Relaxed structures: BaFe2S4

A uniaxial stress strained BaFe2S4 along [001]. Positive strain is tensile. Indices refer to the conventional cell of the ordered crystal (I4/m). The atoms and the rest of the lattice relaxed, so that the only stress is the imposed one.

BaFe2S4 (I4/m), relaxed in AM05 (VASP):
{"group": "I4/m", "cell": {"a": 7.404, "c": 5.005}, "sites": [["Ba", "2a", 0, 0, 0], ["Fe", "4d", 0, 0.5, 0.25], ["S", "8h", 0.1123, 0.6987, 0.5]]}

BaFe2S4 (I4/m), -0.5% uniaxial strain along [001], relaxed in LDA (GPAW):
{"group": "I4/m", "cell": {"a": 7.279, "c": 4.929}, "sites": [["Ba", "2a", 0, 0, 0], ["Fe", "4d", 0, 0.5, 0.25], ["S", "8h", 0.1118, 0.7028, 0.5]]}

BaFe2S4 (I4/m), -0.5% uniaxial strain along [001], relaxed in AM05 (VASP):
{"group": "I4/m", "cell": {"a": 7.411, "c": 4.981}, "sites": [["Ba", "2a", 0, 0, 0], ["Fe", "4d", 0, 0.5, 0.25], ["S", "8h", 0.1124, 0.6988, 0.5]]}

BaFe2S4 (I4/m), -0.5% uniaxial strain along [001], relaxed in PBE (CP2K):
{"group": "I4/m", "cell": {"a": 7.591, "c": 5.07}, "sites": [["Ba", "2a", 0, 0, 0], ["Fe", "4d", 0, 0.5, 0.25], ["S", "8h", 0.1126, 0.6951, 0.5]]}

BaFe2S4 (I4/m), -1% uniaxial strain along [001], relaxed in LDA (GPAW):
{"group": "I4/m", "cell": {"a": 7.286, "c": 4.904}, "sites": [["Ba", "2a", 0, 0, 0], ["Fe", "4d", 0, 0.5, 0.25], ["S", "8h", 0.112, 0.7029, 0.5]]}

BaFe2S4 (I4/m), -1% uniaxial strain along [001], relaxed in AM05 (VASP):
{"group": "I4/m", "cell": {"a": 7.417, "c": 4.956}, "sites": [["Ba", "2a", 0, 0, 0], ["Fe", "4d", 0, 0.5, 0.25], ["S", "8h", 0.1124, 0.699, 0.5]]}

BaFe2S4 (I4/m), -1.5% uniaxial strain along [001], relaxed in LDA (GPAW):
{"group": "I4/m", "cell": {"a": 7.293, "c": 4.879}, "sites": [["Ba", "2a", 0, 0, 0], ["Fe", "4d", 0, 0.5, 0.25], ["S", "8h", 0.1121, 0.7029, 0.5]]}

BaFe2S4 (I4/m), -1.5% uniaxial strain along [001], relaxed in AM05 (VASP):
{"group": "I4/m", "cell": {"a": 7.421, "c": 4.931}, "sites": [["Ba", "2a", 0, 0, 0], ["Fe", "4d", 0, 0.5, 0.25], ["S", "8h", 0.1125, 0.6992, 0.5]]}

BaFe2S4 (I4/m), -1.5% uniaxial strain along [001], other dimensions held, relaxed in LDA (GPAW):
{"group": "I4/m", "cell": {"a": 7.272, "c": 4.879}, "sites": [["Ba", "2a", 0, 0, 0], ["Fe", "4d", 0, 0.5, 0.25], ["S", "8h", 0.1121, 0.7036, 0.5]]}

BaFe2S4 (I4/m), -1.5% uniaxial strain along [001], other dimensions held, relaxed in AM05 (VASP):
{"group": "I4/m", "cell": {"a": 7.404, "c": 4.931}, "sites": [["Ba", "2a", 0, 0, 0], ["Fe", "4d", 0, 0.5, 0.25], ["S", "8h", 0.1125, 0.6997, 0.5]]}
